Relaxed structures: BiMn2SbO6

In BiMn2SbO6, every Sb atom was replaced by P, Sc, As or In. Each began in the structure of BiMn2SbO6, and the atoms and the lattice relaxed within its symmetry.

BiMn2ScO6 (R3), spin-polarized, relaxed in PBE (VASP):
{"group": "R3", "cell": {"a": 5.391, "c": 14.138}, "sites": [["Bi", "3a", 0, 0, 0.9946], ["Mn", "3a", 0, 0, 0.2118], ["Mn", "3a", 0, 0, 0.7194], ["O", "9b", 0.0495, 0.6915, 0.7896], ["O", "9b", 0.0956, 0.343, 0.2835], ["Sc", "3a", 0, 0, 0.5087]]}

BiMn2AsO6 (R3), held on the lattice of BiMn2SbO6, spin-polarized, relaxed in PBE (VASP):
{"group": "R3", "cell": {"a": 5.597, "c": 14.1}, "sites": [["As", "3a", 0, 0, 0.4688], ["Bi", "3a", 0, 0, 0.9997], ["Mn", "3a", 0, 0, 0.2743], ["Mn", "3a", 0, 0, 0.7932], ["O", "9b", 0.0199, 0.5509, 0.5493], ["O", "9b", 0.0282, 0.4715, 0.0541]]}
